Relaxed structures from a DFT study of Ni on Hf's site in HfO2 (P21/c)

They can include metastable forms and reference structures, such as a clean host or a free molecule. Learned potentials proposed many of the starting structures, and made any amorphous part.

A periodic cell (Hf23NiO48, charge +2), relaxed in r2SCAN:
72
Lattice="5.9776 -5.1817 -5.2301 5.9776 5.1817 -5.2301 3.3847 0 10.4407" pbc="T T T"
O 8.553 0.82 -7.068
Hf 10.271 -0.262 -6.786
Hf 7.409 2.25 -6.407
Hf 7.332 -2.824 -6.301
O 9.018 -1.777 -6.015
O 10.816 1.264 -5.392
O 11.326 -1.273 -5.177
O 6.187 -1.261 -5.104
O 6.143 5.05 -4.974
O 7.999 1.774 -4.44
O 7.9 -3.459 -4.279
Hf 9.729 -2.423 -4.119
Hf 9.707 2.845 -4.144
Hf 11.913 0.228 -3.787
Hf 6.87 0.215 -3.7
O 8.595 -0.846 -3.46
Ni 6.987 -4.91 -3.336
O 5.433 -3.882 -2.772
O 10.375 1.342 -2.779
O 5.285 1.367 -2.713
O 5.944 3.895 -2.598
O 10.907 -1.353 -2.538
O 5.754 -1.317 -2.487
O 12.658 0.846 -1.887
O 7.601 0.841 -1.825
O 2.491 0.868 -1.802
O 7.614 -4.358 -1.716
Hf 14.338 -0.222 -1.731
Hf 9.335 -0.22 -1.563
Hf 4.208 -0.198 -1.501
Hf 6.426 -2.763 -1.089
Hf 6.477 2.366 -1.089
O 3.02 -1.718 -0.811
O 8.172 -1.736 -0.831
O 8.212 3.396 -0.835
O 9.995 1.227 -0.145
O 4.862 1.252 -0.095
O 5.341 -1.267 0.119
O 10.5 -1.289 0.081
O 7.176 -3.473 0.769
O 7.192 1.69 0.788
O 12.303 1.683 0.794
Hf 8.9 -2.391 1.063
Hf 8.911 2.746 1.063
Hf 6.008 0.201 1.522
Hf 11.137 0.154 1.477
O 7.688 4.288 1.707
O 7.726 -0.897 1.808
O 12.846 -0.94 1.835
O 2.594 -0.755 1.815
O 9.535 -3.88 2.465
O 4.45 1.328 2.518
O 9.599 1.258 2.453
O 10.053 -1.38 2.72
O 4.894 -1.338 2.726
O 9.998 3.789 2.783
O 6.764 0.853 3.42
Hf 3.393 -0.242 3.729
Hf 8.473 -0.242 3.678
Hf 5.563 -2.822 4.126
Hf 5.58 2.363 4.11
O 7.32 -1.788 4.411
O 7.415 3.424 4.429
O 8.988 -3.981 5.001
O 4.038 1.24 5.101
O 9.153 1.335 5.074
O 4.507 -1.285 5.368
O 6.314 1.705 6.038
Hf 8.009 -2.361 6.335
Hf 7.959 2.749 6.312
Hf 5.129 0.191 6.763
O 6.84 -0.886 7.04

A periodic cell (Hf23NiO48, charge +1, atomic moments summing to 0.8 μB), relaxed in r2SCAN:
72
Lattice="5.9776 -5.1817 -5.2301 5.9776 5.1817 -5.2301 3.3847 0 10.4407" pbc="T T T"
O 8.512 0.896 -7.023
Hf 10.201 -0.233 -6.742
Hf 7.267 -2.845 -6.311
Hf 7.321 2.407 -6.314
O 8.994 -1.755 -5.982
O 10.843 1.272 -5.385
O 11.309 -1.277 -5.123
O 6.22 -1.205 -5.111
O 6.233 4.105 -5.034
O 7.939 -3.597 -4.358
O 8.049 1.737 -4.415
Hf 9.761 2.809 -4.159
Hf 9.714 -2.431 -4.119
Hf 6.869 0.234 -3.7
Hf 11.982 0.2 -3.727
O 8.566 -0.892 -3.422
O 5.418 -3.944 -2.812
O 10.404 1.326 -2.764
O 5.321 1.392 -2.713
O 5.779 -1.347 -2.506
O 10.895 -1.347 -2.516
O 5.91 3.901 -2.501
O 12.714 0.891 -1.861
O 7.622 -4.341 -1.838
O 2.521 0.884 -1.815
O 7.625 0.865 -1.804
Hf 4.227 -0.205 -1.53
Hf 9.349 -0.215 -1.538
Hf 14.469 -0.152 -1.533
Hf 6.437 -2.794 -1.122
Hf 6.473 2.375 -1.063
O 3.054 -1.702 -0.799
O 8.169 -1.737 -0.834
O 8.176 3.473 -0.791
O 4.88 1.25 -0.105
O 9.995 1.256 -0.127
O 5.377 -1.268 0.104
O 10.481 -1.253 0.11
O 7.215 -3.511 0.732
O 7.213 1.703 0.8
O 12.315 1.698 0.79
Hf 8.916 -2.383 1.065
Hf 8.921 2.819 1.101
Hf 6.017 0.212 1.512
Hf 11.127 0.211 1.524
O 7.719 -0.902 1.807
O 2.604 -0.843 1.831
Ni 0.993 0.097 1.819
O 7.717 4.3 1.804
O 12.835 -0.908 1.857
O 9.589 -3.865 2.423
O 4.452 1.316 2.498
O 9.579 1.33 2.489
O 4.898 -1.339 2.714
O 10.035 -1.345 2.727
O 10.041 3.855 2.743
O 6.781 0.899 3.39
Hf 3.407 -0.221 3.718
Hf 8.487 -0.202 3.694
Hf 5.577 -2.817 4.137
Hf 5.612 2.392 4.132
O 7.242 -1.653 4.429
O 7.326 3.508 4.425
O 8.955 -3.724 4.887
O 4.041 1.266 5.078
O 9.135 1.32 5.095
O 4.507 -1.255 5.349
O 6.369 1.731 6.007
Hf 8.084 -2.411 6.269
Hf 8.1 2.878 6.293
Hf 5.196 0.226 6.723
O 6.879 -0.884 7.029

A periodic cell (Hf23NiO48, charge -1, atomic moments summing to 1 μB), relaxed in r2SCAN:
72
Lattice="5.9776 -5.1817 -5.2301 5.9776 5.1817 -5.2301 3.3847 0 10.4407" pbc="T T T"
O 8.5 0.884 -7.056
Hf 10.21 -0.244 -6.788
Hf 7.285 -2.869 -6.31
Hf 7.284 2.411 -6.332
O 9.008 -1.743 -6.044
O 10.837 1.267 -5.402
O 6.202 3.952 -5.181
O 11.314 -1.265 -5.137
O 6.216 -1.232 -5.133
O 7.969 -3.498 -4.407
O 8.026 1.739 -4.439
Hf 9.68 -2.426 -4.167
Hf 9.734 2.826 -4.178
Hf 6.862 0.221 -3.73
Hf 11.969 0.204 -3.741
O 8.577 -0.863 -3.447
O 5.442 -3.942 -2.818
O 5.305 1.338 -2.76
O 10.389 1.336 -2.783
O 5.785 -1.367 -2.527
O 10.882 -1.34 -2.526
O 5.818 3.824 -2.507
O 12.696 0.863 -1.865
O 7.655 -4.315 -1.756
O 2.512 0.854 -1.846
O 7.604 0.857 -1.828
Hf 4.219 -0.226 -1.567
Hf 9.332 -0.217 -1.559
Hf 14.466 -0.188 -1.56
Hf 6.442 -2.81 -1.128
Hf 6.439 2.373 -1.11
O 3.046 -1.723 -0.83
O 8.163 -1.728 -0.839
O 8.169 3.449 -0.833
O 4.871 1.246 -0.147
O 9.986 1.254 -0.15
O 5.359 -1.259 0.082
O 10.467 -1.253 0.094
O 7.177 -3.466 0.77
O 7.189 1.716 0.779
O 12.302 1.704 0.766
Hf 8.908 -2.383 1.056
Hf 8.902 2.816 1.057
Hf 6.009 0.219 1.487
Hf 11.125 0.215 1.51
O 7.722 -0.881 1.775
O 12.829 -0.89 1.795
O 2.606 -0.827 1.808
Ni 1.02 0.157 1.834
O 7.711 4.305 1.768
O 9.586 -3.873 2.4
O 4.446 1.323 2.464
O 9.557 1.337 2.464
O 10.025 -1.351 2.707
O 4.914 -1.345 2.685
O 10.043 3.848 2.663
O 6.761 0.885 3.368
Hf 3.386 -0.226 3.684
Hf 8.467 -0.224 3.671
Hf 5.581 -2.818 4.107
Hf 5.594 2.383 4.107
O 7.247 -1.677 4.396
O 7.273 3.502 4.391
O 8.961 -3.777 4.876
O 4.028 1.26 5.062
O 9.118 1.265 5.066
O 4.498 -1.258 5.303
O 6.355 1.723 5.977
Hf 8.092 -2.438 6.242
Hf 8.086 2.865 6.259
Hf 5.193 0.215 6.696
O 6.885 -0.899 6.993

A periodic cell (Hf23NiO48, charge -3, atomic moments summing to 1 μB), relaxed in r2SCAN:
72
Lattice="5.9776 -5.1817 -5.2301 5.9776 5.1817 -5.2301 3.3847 0 10.4407" pbc="T T T"
O 8.41 0.822 -7.015
Hf 10.248 -0.181 -6.802
Hf 7.333 -2.841 -6.265
Hf 7.286 2.387 -6.326
O 9.024 -1.682 -6.054
O 10.842 1.242 -5.283
O 6.153 3.83 -5.206
O 6.218 -1.246 -5.121
O 11.358 -1.235 -5.099
O 8.048 -3.323 -4.406
O 8.021 1.764 -4.419
Hf 9.737 -2.342 -4.173
Hf 9.758 2.846 -4.147
Hf 6.862 0.22 -3.731
Hf 11.966 0.245 -3.692
O 8.617 -0.798 -3.436
O 5.301 1.284 -2.776
O 10.389 1.366 -2.709
O 5.081 -3.713 -2.576
O 5.841 -1.309 -2.525
O 10.891 -1.303 -2.489
O 5.632 3.721 -2.439
O 2.567 0.91 -1.878
O 7.594 0.874 -1.811
O 12.701 0.869 -1.797
O 7.594 -4.287 -1.597
Hf 4.231 -0.228 -1.571
Hf 9.312 -0.203 -1.527
Hf 14.465 -0.2 -1.531
Hf 6.402 -2.837 -1.114
Hf 6.405 2.384 -1.111
O 3.067 -1.757 -0.863
O 8.157 3.427 -0.852
O 8.151 -1.703 -0.812
O 4.861 1.266 -0.145
O 9.954 1.268 -0.121
O 5.349 -1.229 0.089
O 10.459 -1.237 0.112
Ni 1.201 0.148 0.734
O 7.16 1.752 0.817
O 12.248 1.756 0.808
O 7.133 -3.379 0.886
Hf 8.89 -2.374 1.074
Hf 8.889 2.834 1.055
Hf 5.987 0.226 1.515
Hf 11.103 0.232 1.526
O 2.698 -0.806 1.727
O 7.734 -0.825 1.774
O 12.806 -0.836 1.752
O 7.73 4.347 1.78
O 9.57 -3.868 2.456
O 4.445 1.369 2.475
O 9.517 1.364 2.476
O 4.972 -1.328 2.702
O 10.008 -1.349 2.716
O 10.057 3.859 2.677
O 6.742 0.878 3.408
Hf 3.227 -0.172 3.599
Hf 8.459 -0.231 3.691
Hf 5.56 -2.778 4.133
Hf 5.566 2.383 4.126
O 7.271 -1.704 4.393
O 7.249 3.491 4.391
O 8.997 -3.851 5.029
O 9.107 1.233 5.08
O 4.012 1.281 5.092
O 4.473 -1.24 5.31
O 6.33 1.734 5.997
Hf 8.081 -2.446 6.324
Hf 8.051 2.858 6.311
Hf 5.159 0.224 6.704
O 6.877 -0.877 6.989

A periodic cell (Hf47NiO96, charge -2, atomic moments summing to 2 μB), relaxed in r2SCAN:
144
Lattice="-4.249 10.3634 -5.2171 -4.249 -10.3634 -5.2171 -6.8419 0 10.4537" pbc="T T T"
Ni -7.479 0.13 -8.729
O -8.704 -1.381 -7.696
O -6.85 -4.305 -7.035
O -6.832 0.878 -6.95
Hf -10.209 -0.202 -6.775
Hf -8.034 -2.809 -6.318
Hf -8.032 2.344 -6.335
O -6.314 -1.735 -6.016
O -6.315 3.467 -6.024
O -4.628 -8.983 -5.485
O -4.489 -3.921 -5.339
O -9.601 1.252 -5.315
O -4.475 1.26 -5.334
O -4.487 6.434 -5.342
O -9.109 -1.256 -5.095
O -7.288 -3.466 -4.404
O -7.301 1.734 -4.396
O -7.278 6.911 -4.414
Hf -5.522 -7.622 -4.136
Hf -10.68 -2.376 -4.141
Hf -5.572 -2.374 -4.137
Hf -5.575 2.804 -4.143
Hf -5.524 8.043 -4.145
Hf -8.442 -4.981 -3.693
Hf -3.355 -4.965 -3.699
Hf -8.467 0.222 -3.693
Hf -3.35 0.217 -3.698
Hf -8.452 5.411 -3.703
Hf -3.351 5.403 -3.701
O -6.737 -6.073 -3.408
O -11.848 -0.876 -3.413
O -6.751 -0.869 -3.414
O -6.748 4.311 -3.415
O -4.978 -9.008 -2.682
O -10.025 -3.854 -2.729
O -4.92 -3.848 -2.728
O -10.034 1.335 -2.714
O -4.937 1.331 -2.733
O -4.921 6.501 -2.74
O -4.412 -6.509 -2.496
O -9.546 -1.341 -2.487
O -4.443 -1.336 -2.494
O -9.547 3.845 -2.486
O -4.44 3.84 -2.496
O -7.716 -4.321 -1.799
O -2.605 -4.303 -1.807
O -12.826 0.854 -1.808
O -7.73 0.864 -1.792
O -2.632 0.865 -1.816
O -7.719 6.048 -1.802
Hf -5.992 -5.412 -1.536
Hf -11.12 -0.227 -1.512
Hf -6.004 -0.217 -1.525
Hf -5.998 4.965 -1.531
Hf -8.898 -2.819 -1.082
Hf -3.771 -2.804 -1.078
Hf -8.907 2.375 -1.07
Hf -3.775 2.373 -1.085
Hf -8.884 7.556 -1.079
O -7.177 -6.903 -0.8
O -12.274 -1.741 -0.807
O -7.18 -1.729 -0.806
O -2.094 -1.69 -0.806
O -7.183 3.459 -0.805
O -2.105 3.499 -0.801
O -7.172 8.641 -0.806
O -10.449 -3.946 -0.115
O -5.352 -3.924 -0.118
O -10.465 1.243 -0.107
O -5.362 1.257 -0.12
O -10.461 6.434 -0.108
O -5.346 6.435 -0.123
O -9.977 -6.447 0.128
O -4.872 -6.432 0.117
O -9.968 -1.266 0.123
O -4.878 -1.253 0.118
O -9.988 3.915 0.128
O -4.879 3.926 0.117
O -8.145 -8.643 0.804
O -13.266 -3.464 0.814
O -8.153 -3.468 0.814
O -13.307 1.716 0.819
O -8.153 1.716 0.812
O -3.055 1.727 0.806
O -8.151 6.893 0.809
Hf -6.427 -7.555 1.086
Hf -11.554 -2.363 1.106
Hf -6.435 -2.38 1.088
Hf -11.626 2.764 1.091
Hf -6.438 2.807 1.085
Hf -9.333 -4.978 1.541
Hf -9.336 0.211 1.537
Hf -4.21 0.218 1.523
Hf -9.343 5.389 1.538
O -7.608 -6.057 1.814
O -12.644 -0.897 1.84
O -7.603 -0.868 1.803
O -2.508 -0.869 1.8
O -12.722 4.326 1.816
O -7.617 4.307 1.807
O -10.891 -3.852 2.504
O -5.778 -3.85 2.495
O -10.884 1.332 2.507
O -5.786 1.333 2.488
O -10.9 6.524 2.502
O -10.419 -6.531 2.743
O -10.354 -1.343 2.747
O -5.301 -1.341 2.727
O -10.419 3.848 2.747
O -5.303 3.841 2.73
O -10.399 9.031 2.712
O -8.581 -4.316 3.427
O -8.573 0.872 3.422
O -3.482 0.858 3.417
O -8.592 6.047 3.423
Hf -11.983 -5.413 3.715
Hf -6.869 -5.415 3.713
Hf -12 -0.225 3.688
Hf -6.863 -0.221 3.696
Hf -11.982 4.962 3.71
Hf -6.877 4.966 3.697
Hf -9.76 -2.81 4.146
Hf -9.765 2.371 4.142
Hf -4.638 2.367 4.131
Hf -9.776 -8.047 4.191
Hf -9.776 7.587 4.156
O -8.05 -6.909 4.422
O -8.034 -1.724 4.42
O -8.039 3.456 4.422
O -6.205 1.254 5.091
O -10.846 -6.42 5.349
O -5.725 -1.259 5.333
O -10.869 9.109 5.291
O -10.845 -1.26 5.351
O -10.84 3.925 5.351
O -9.015 -3.458 6.036
O -9.008 1.718 6.033
Hf -7.3 -2.365 6.317
Hf -7.292 2.804 6.319
Hf -5.07 0.214 6.739
O -8.477 -0.871 7.033
O -8.476 4.305 7.032
O -6.628 1.313 7.678
Hf -7.712 -0.196 8.949

A periodic cell (Hf47NiO96), relaxed in r2SCAN:
144
Lattice="-4.249 10.3634 -5.2171 -4.249 -10.3634 -5.2171 -6.8419 0 10.4537" pbc="T T T"
Ni -7.501 0.111 -8.621
O -9.057 1.246 -8.021
O -8.564 -1.281 -7.714
O -6.85 -4.289 -7.027
O -6.86 0.836 -7.038
Hf -10.24 -0.212 -6.749
Hf -8.006 -2.806 -6.277
Hf -8.046 2.386 -6.328
O -6.303 -1.71 -5.99
O -6.319 3.446 -6.032
O -4.666 -8.928 -5.527
O -9.604 1.274 -5.366
O -4.496 -3.914 -5.328
O -4.498 1.261 -5.335
O -4.485 6.479 -5.327
O -9.119 -1.249 -5.103
O -7.279 1.693 -4.454
O -7.283 -3.464 -4.399
O -7.272 6.918 -4.402
Hf -5.544 -7.598 -4.166
Hf -10.69 -2.38 -4.126
Hf -5.567 -2.374 -4.111
Hf -5.582 2.815 -4.129
Hf -5.525 8.059 -4.138
Hf -8.458 -4.977 -3.679
Hf -3.364 -4.964 -3.687
Hf -8.464 0.217 -3.69
Hf -3.354 0.224 -3.682
Hf -8.466 5.421 -3.686
Hf -3.361 5.416 -3.681
O -6.757 -6.068 -3.396
O -11.864 -0.885 -3.397
O -6.755 -0.873 -3.396
O -6.762 4.311 -3.408
O -4.92 -3.851 -2.71
O -10.04 -3.85 -2.708
O -10.035 1.332 -2.729
O -4.944 1.347 -2.726
O -4.92 6.575 -2.706
O -4.463 -6.543 -2.489
O -9.549 -1.336 -2.484
O -4.442 -1.332 -2.478
O -9.564 3.848 -2.468
O -4.451 3.871 -2.484
O -7.728 -4.306 -1.791
O -2.613 -4.312 -1.79
O -12.838 0.863 -1.799
O -7.728 0.882 -1.804
O -2.647 0.878 -1.813
O -7.726 6.06 -1.798
Hf -6.017 -5.4 -1.524
Hf -11.126 -0.217 -1.512
Hf -6.013 -0.213 -1.511
Hf -6.014 4.976 -1.51
Hf -8.906 -2.806 -1.068
Hf -3.768 -2.8 -1.059
Hf -8.914 2.377 -1.066
Hf -3.798 2.387 -1.075
Hf -8.907 7.55 -1.067
O -7.197 -6.882 -0.775
O -12.289 -1.722 -0.784
O -7.189 -1.718 -0.784
O -2.042 -1.702 -0.794
O -7.202 3.476 -0.788
O -2.131 3.526 -0.784
O -7.18 8.648 -0.798
O -10.486 -3.917 -0.093
O -5.348 -3.92 -0.103
O -10.482 1.248 -0.098
O -5.366 1.261 -0.107
O -10.475 6.422 -0.097
O -5.344 6.439 -0.104
O -9.99 -6.432 0.134
O -4.867 -6.437 0.123
O -9.986 -1.258 0.136
O -4.871 -1.252 0.134
O -4.894 3.927 0.131
O -10.026 3.899 0.154
O -8.148 -8.656 0.802
O -8.16 -3.475 0.825
O -13.278 -3.445 0.829
O -8.16 1.714 0.814
O -3.049 1.715 0.804
O -8.16 6.891 0.815
O -13.393 1.588 0.898
Hf -6.443 -7.549 1.096
Hf -11.571 -2.375 1.093
Hf -6.442 -2.38 1.103
Hf -11.632 2.75 1.133
Hf -6.449 2.812 1.099
Hf -9.332 0.218 1.532
Hf -4.216 0.22 1.533
Hf -9.356 5.39 1.54
Hf -9.34 -4.974 1.552
O -7.624 -0.878 1.823
O -2.492 -0.879 1.837
O -12.756 4.29 1.848
O -7.635 4.308 1.826
O -7.638 -6.083 1.854
O -12.745 -0.846 1.859
O -5.801 -3.854 2.514
O -10.899 -3.848 2.51
O -10.903 1.318 2.52
O -5.778 1.33 2.498
O -10.915 6.513 2.512
O -10.445 -1.341 2.739
O -5.308 -1.335 2.745
O -10.441 3.835 2.749
O -5.317 3.849 2.741
O -10.441 -6.538 2.752
O -10.427 9.028 2.763
O -8.595 0.869 3.428
O -3.441 0.898 3.407
O -8.608 6.067 3.433
O -8.603 -4.338 3.451
Hf -11.989 -5.404 3.723
Hf -6.896 -5.437 3.742
Hf -11.944 -0.236 3.737
Hf -6.878 -0.221 3.71
Hf -11.985 4.975 3.72
Hf -6.885 4.975 3.705
Hf -4.651 2.376 4.14
Hf -9.82 -8.055 4.17
Hf -9.765 -2.823 4.159
Hf -9.765 2.379 4.151
Hf -9.765 7.584 4.158
O -8.055 -1.727 4.431
O -8.054 3.467 4.428
O -8.1 -6.947 4.498
O -6.214 1.258 5.093
O -10.859 -6.409 5.361
O -10.834 -1.259 5.362
O -5.746 -1.264 5.355
O -10.865 3.945 5.36
O -10.843 9.269 5.42
O -9.024 -3.469 6.048
O -9.029 1.729 6.038
Hf -7.316 -2.365 6.336
Hf -7.307 2.812 6.319
Hf -5.076 0.212 6.745
O -8.486 -0.864 7.043
O -8.491 4.318 7.039
O -6.634 1.311 7.669
Hf -7.731 -0.16 8.952

A periodic cell (Hf47NiO96, charge +2), relaxed in r2SCAN:
144
Lattice="-4.249 10.3634 -5.2171 -4.249 -10.3634 -5.2171 -6.8419 0 10.4537" pbc="T T T"
Ni -7.703 -0.047 -8.598
O -9.186 1.182 -8.002
O -8.616 -1.358 -7.644
O -6.921 0.852 -7.137
O -6.86 -4.317 -7
Hf -10.274 -0.213 -6.712
Hf -8.05 2.372 -6.305
Hf -8.013 -2.838 -6.236
O -6.285 -6.911 -5.994
O -6.323 -1.7 -5.98
O -6.325 3.437 -6.017
O -4.491 -3.917 -5.323
O -4.507 1.248 -5.342
O -9.609 1.272 -5.341
O -4.489 6.455 -5.316
O -9.125 -1.254 -5.073
O -4.086 9.244 -4.952
O -7.265 1.669 -4.457
O -7.274 -3.475 -4.378
O -7.286 6.879 -4.416
Hf -5.576 -7.533 -4.099
Hf -10.682 -2.359 -4.101
Hf -5.558 -2.374 -4.103
Hf -5.579 2.799 -4.122
Hf -5.587 7.991 -4.1
Hf -8.48 -4.968 -3.664
Hf -3.339 -4.978 -3.696
Hf -8.456 0.205 -3.679
Hf -3.351 0.21 -3.685
Hf -8.465 5.394 -3.676
Hf -3.37 5.397 -3.674
O -6.758 -6.059 -3.39
O -11.874 -0.864 -3.377
O -6.744 -0.882 -3.38
O -6.758 4.288 -3.393
O -4.902 -3.87 -2.712
O -10.036 -3.838 -2.692
O -10.018 1.332 -2.717
O -4.892 1.33 -2.712
O -4.928 6.532 -2.688
O -4.466 -6.568 -2.487
O -9.555 -1.323 -2.465
O -4.422 -1.343 -2.472
O -9.567 3.848 -2.466
O -4.436 3.852 -2.476
O -7.728 -4.305 -1.778
O -2.599 -4.335 -1.807
O -12.816 0.934 -1.799
O -7.7 0.885 -1.801
O -2.558 0.888 -1.789
O -7.725 6.056 -1.789
Hf -6.02 -5.393 -1.5
Hf -11.127 -0.199 -1.507
Hf -5.992 -0.222 -1.503
Hf -6.008 4.966 -1.503
Hf -8.898 -2.79 -1.063
Hf -3.782 -2.83 -1.071
Hf -8.873 2.367 -1.089
Hf -3.776 2.377 -1.068
Hf -8.896 7.563 -1.07
O -7.194 -6.888 -0.772
O -2.038 -1.751 -0.802
O -12.317 -1.69 -0.768
O -7.182 -1.704 -0.775
O -7.179 3.463 -0.784
O -7.188 8.646 -0.772
O -12.289 3.426 -0.674
O -10.484 -3.892 -0.088
O -5.357 -3.925 -0.1
O -10.496 1.298 -0.091
O -5.336 1.259 -0.1
O -10.465 6.447 -0.095
O -5.352 6.43 -0.077
O -9.994 -6.415 0.122
O -4.868 -6.443 0.129
O -4.855 -1.262 0.134
O -10 -1.231 0.139
O -4.86 3.917 0.134
O -9.941 3.964 0.151
O -14.191 1.345 0.67
O -8.162 -8.645 0.815
O -13.283 -3.454 0.842
O -8.149 -3.454 0.823
O -8.172 1.731 0.82
O -2.999 1.691 0.806
O -8.151 6.93 0.827
Hf -6.444 -7.556 1.102
Hf -11.589 -2.356 1.096
Hf -6.433 -2.366 1.104
Hf -6.438 2.812 1.104
Hf -11.36 2.905 1.141
Hf -9.335 -4.931 1.527
Hf -9.331 0.22 1.539
Hf -4.211 0.215 1.543
Hf -9.291 5.455 1.558
O -7.632 -0.872 1.828
O -12.826 -0.844 1.837
O -7.603 4.331 1.829
O -7.65 -6.084 1.864
O -2.521 -0.919 1.862
O -12.747 4.196 1.855
O -5.8 -3.859 2.514
O -10.9 -3.825 2.515
O -5.786 1.333 2.502
O -10.936 1.37 2.495
O -10.904 6.513 2.521
O -10.42 -6.474 2.698
O -10.499 -1.304 2.734
O -5.315 -1.333 2.748
O -10.376 3.876 2.748
O -5.304 3.851 2.742
O -10.418 9.035 2.796
O -8.599 -4.319 3.44
O -8.616 0.865 3.429
O -3.468 0.886 3.425
O -8.579 6.09 3.444
Hf -11.991 -5.376 3.722
Hf -6.874 -5.376 3.705
Hf -12.008 -0.22 3.718
Hf -6.882 -0.215 3.714
Hf -11.988 4.961 3.732
Hf -6.861 4.978 3.717
Hf -9.728 -7.877 3.98
Hf -4.658 2.381 4.147
Hf -9.777 -2.803 4.158
Hf -9.768 2.367 4.165
Hf -9.755 7.556 4.179
O -8.066 -1.715 4.441
O -8.063 3.474 4.426
O -11.205 -8.959 5.077
O -6.227 1.265 5.106
O -10.815 -6.422 5.335
O -10.836 -1.26 5.366
O -5.75 -1.252 5.369
O -10.865 3.929 5.358
O -9.006 -3.497 6.034
O -9.029 1.714 6.033
Hf -7.304 -2.386 6.323
Hf -7.324 2.821 6.29
Hf -5.083 0.223 6.751
O -8.477 -0.89 7.069
O -8.493 4.313 7.053
O -6.649 1.359 7.706
Hf -7.741 -0.254 8.928

A periodic cell (Hf47NiO96, charge -4), relaxed in r2SCAN:
144
Lattice="-4.249 10.3634 -5.2171 -4.249 -10.3634 -5.2171 -6.8419 0 10.4537" pbc="T T T"
Ni -6.869 1.09 -8.189
O -8.829 -1.493 -7.642
O -6.867 -4.351 -7.023
Hf -10.174 -0.201 -6.768
O -7.116 0.567 -6.434
Hf -8.035 -2.821 -6.318
Hf -8.042 2.343 -6.308
O -6.244 -1.872 -6.052
O -6.308 3.458 -5.998
O -4.615 -8.985 -5.486
O -4.477 -3.943 -5.325
O -4.482 1.266 -5.329
O -4.492 6.387 -5.332
O -9.645 1.238 -5.233
O -9.102 -1.276 -5.064
O -7.296 -3.468 -4.378
O -7.29 6.916 -4.401
O -7.369 1.857 -4.237
Hf -5.496 -7.646 -4.113
Hf -10.671 -2.368 -4.135
Hf -5.569 -2.382 -4.138
Hf -5.586 2.794 -4.12
Hf -5.521 8.041 -4.126
Hf -8.437 -4.988 -3.686
Hf -3.353 -4.974 -3.695
Hf -8.46 0.238 -3.7
Hf -3.352 0.205 -3.695
Hf -8.449 5.41 -3.697
Hf -3.351 5.383 -3.707
O -6.74 -6.078 -3.408
O -11.841 -0.873 -3.409
O -6.733 -0.848 -3.442
O -6.725 4.353 -3.417
O -10.025 -3.858 -2.725
O -4.921 -3.839 -2.723
O -10.042 1.338 -2.677
O -4.936 1.312 -2.724
O -4.914 6.44 -2.746
O -5.178 -8.908 -2.556
O -4.407 -6.458 -2.504
O -9.548 -1.341 -2.474
O -4.449 -1.338 -2.483
O -9.543 3.845 -2.479
O -4.442 3.808 -2.49
O -7.724 -4.334 -1.788
O -2.602 -4.303 -1.795
O -7.746 0.825 -1.757
O -12.821 0.856 -1.824
O -2.627 0.863 -1.814
O -7.72 6.04 -1.787
Hf -5.99 -5.421 -1.536
Hf -11.12 -0.228 -1.5
Hf -6.008 -0.22 -1.521
Hf -5.99 4.96 -1.53
Hf -8.905 -2.822 -1.078
Hf -3.774 -2.802 -1.072
Hf -8.908 2.361 -1.064
Hf -3.761 2.361 -1.075
Hf -8.872 7.557 -1.068
O -7.177 -6.914 -0.798
O -12.274 -1.749 -0.808
O -7.174 -1.749 -0.818
O -2.155 -1.656 -0.788
O -7.175 3.441 -0.816
O -2.1 3.491 -0.796
O -7.183 8.642 -0.782
O -10.441 -3.957 -0.116
O -5.356 -3.922 -0.117
O -10.46 1.237 -0.092
O -5.359 1.253 -0.12
O -10.458 6.433 -0.1
O -5.349 6.426 -0.119
O -9.976 -6.45 0.131
O -4.89 -6.413 0.12
O -9.966 -1.271 0.129
O -4.891 -1.251 0.126
O -9.968 3.918 0.139
O -4.877 3.922 0.122
O -13.242 1.784 0.687
O -8.155 -8.624 0.824
O -13.271 -3.474 0.824
O -8.152 -3.461 0.818
O -8.146 1.713 0.82
O -3.058 1.726 0.816
O -8.148 6.89 0.823
Hf -6.419 -7.561 1.1
Hf -6.428 -2.385 1.087
Hf -11.568 -2.341 1.126
Hf -11.6 2.779 1.11
Hf -6.435 2.798 1.084
Hf -9.336 -4.966 1.541
Hf -4.201 0.213 1.537
Hf -9.329 0.196 1.556
Hf -9.34 5.392 1.552
O -7.605 -6.036 1.803
O -12.601 -0.876 1.845
O -7.583 -0.871 1.803
O -2.517 -0.859 1.798
O -7.609 4.304 1.804
O -12.691 4.366 1.8
O -10.903 -3.855 2.513
O -5.772 -3.85 2.494
O -10.791 1.344 2.517
O -5.792 1.333 2.485
O -10.895 6.534 2.515
O -10.417 -6.52 2.728
O -5.294 -1.356 2.728
O -5.301 3.835 2.733
O -10.38 9.039 2.691
O -10.311 -1.351 2.763
O -10.409 3.86 2.772
O -8.58 -4.303 3.425
O -8.536 0.865 3.44
O -8.585 6.03 3.43
O -3.528 0.813 3.451
Hf -11.987 -5.421 3.723
Hf -6.866 -5.407 3.71
Hf -12.103 -0.216 3.67
Hf -6.848 -0.228 3.697
Hf -11.982 4.948 3.724
Hf -6.874 4.961 3.703
Hf -9.781 -8.031 4.145
Hf -9.764 2.351 4.148
Hf -4.63 2.356 4.134
Hf -9.77 -2.796 4.152
Hf -9.789 7.59 4.168
O -8.021 -6.896 4.385
O -8.023 -1.728 4.427
O -8.031 3.446 4.422
O -6.198 1.246 5.094
O -10.931 8.983 5.201
O -10.829 -6.426 5.341
O -5.718 -1.263 5.329
O -10.833 -1.271 5.383
O -10.824 3.901 5.362
O -9.014 -3.446 6.048
O -8.998 1.696 6.034
Hf -7.298 -2.366 6.321
Hf -7.29 2.797 6.312
Hf -5.064 0.209 6.737
O -8.471 -0.878 7.049
O -8.473 4.285 7.036
O -6.625 1.314 7.672
Hf -7.701 -0.215 8.97
